Orthorhombic LiVSeO4 from first principles

The starting structure is that of LiCoPO4 (Pnma), with Co replaced by V, and P replaced by Se.

VASP relaxed the atoms and the lattice in PBE+U, with PBE PAW potentials (Li_sv, O, V_pv, Se), a 520 eV cutoff, Gaussian smearing of 0.05 eV, U = 3.25 eV on V d and 2×4×4 k-points along the computed cell's own vectors. r2SCAN was run once at that geometry, with no U, from the same starting spins. The spins are collinear and spin–orbit coupling is left out, so no moment has an orbital part. An atom's moment is the part within a sphere round it, so the atoms' moments needn't add up to the cell's. In a test, such moments on V to Ni lay typically 0.2 to 0.4 μB from measured ordered moments. In a test, a search of spin orders like the one below ended with antiparallel spins for three in four known antiferromagnets, and with parallel ones for seven in eight ferromagnets.

Computing times, on virtual CPUs of a shared Intel Xeon server
Method | k-points | Work | Runs | Total CPU time
PBE+U (VASP) | 2×4×4 | 1 cell of 28 atoms, relaxed | 6 | 11 h
r2SCAN (VASP) | 2×4×4 | 1 cell of 28 atoms, fixed geometry | 1 | 96 min
A total includes any relaxation, mostly from another method's geometry, and further runs for band edges, spin states, other properties or references, whose cells and meshes can differ.

The atoms moved far, or the cell changed much in shape, as it relaxed. So its bonds may not be those of the starting structure. The PBE+U formation energy is against the pure elements, each relaxed by the same method but with no U on V. It includes the fitted corrections of Wang et al. (2021) that the Materials Project uses: −0.687 eV for each O and −1.700 eV for each V. In a test on known compounds, such values lay typically 0.05 eV per atom from measured enthalpies, and over 0.18 in one case of ten. It doesn't show whether the crystal is stable against other compounds.

The crystal is orthorhombic (Pnma). Its 28-atom cell in JSON:
{"lattice_angstrom": [[10.369, 0.0, 0.0], [0.0, 6.1553, 0.0], [0.0, 0.0, 5.2221]], "species": ["Li", "Li", "Li", "Li", "O", "O", "O", "O", "O", "O", "O", "O", "O", "O", "O", "O", "O", "O", "O", "O", "V", "V", "V", "V", "Se", "Se", "Se", "Se"], "fractional": [[0.6018, 0.25, 0.4358], [0.8982, 0.75, 0.9358], [0.1018, 0.25, 0.0642], [0.3982, 0.75, 0.5642], [0.5469, 0.75, 0.7903], [0.9531, 0.25, 0.2903], [0.0469, 0.75, 0.7097], [0.4531, 0.25, 0.2097], [0.6172, 0.25, 0.8058], [0.8828, 0.75, 0.3058], [0.1172, 0.25, 0.6942], [0.3828, 0.75, 0.1942], [0.6526, 0.5326, 0.2629], [0.6526, 0.9674, 0.2629], [0.8474, 0.0326, 0.7629], [0.8474, 0.4674, 0.7629], [0.1526, 0.5326, 0.2371], [0.1526, 0.9674, 0.2371], [0.3474, 0.0326, 0.7371], [0.3474, 0.4674, 0.7371], [0.5, 0.0, 0.0], [0.0, 0.0, 0.5], [0.5, 0.5, 0.0], [0.0, 0.5, 0.5], [0.7159, 0.75, 0.4343], [0.7841, 0.25, 0.9343], [0.2159, 0.75, 0.0657], [0.2841, 0.25, 0.5657]]}

Spin moments in μB, in the same order of atoms:
PBE+U: 0.00 0.00 0.00 0.00 −0.04 0.04 0.04 −0.04 −0.01 0.01 0.01 −0.01 −0.01 −0.01 0.01 0.01 0.01 0.01 −0.01 −0.01 1.91 −1.91 1.91 −1.91 0.01 −0.01 −0.01 0.01
r2SCAN: 0.00 0.00 0.00 0.00 −0.10 0.10 0.10 −0.10 −0.01 0.01 0.01 −0.01 0.00 0.00 0.00 0.00 0.00 0.00 0.00 0.00 1.91 −1.91 1.91 −1.91 0.01 −0.01 −0.01 0.01

Property | Method and value
Net spin moment of the 28-atom cell | PBE+U gives 0.00 μB, r2SCAN gives 0.00 μB
Formation energy | PBE+U gives −1.954 eV/atom
Volume | PBE+U gives 11.90 Å³ per atom

In PBE+U the state given has antiparallel spins that cancel, and a gap at the computed k-points. Its spins started with sizes of 3 μB on V. The crystal was first relaxed from a start with parallel spins, and two other patterns of signs were then tried at that geometry. The lower lay 2 meV per atom of V below the first state, so it was relaxed in its turn and is the one given. The first had parallel spins, with a net moment of 8.00 μB for this cell. So small a difference leaves the true order open. The relaxation kept the symmetry of the atoms and their starting spins. Any distortions of under 0.02 Å were then averaged out.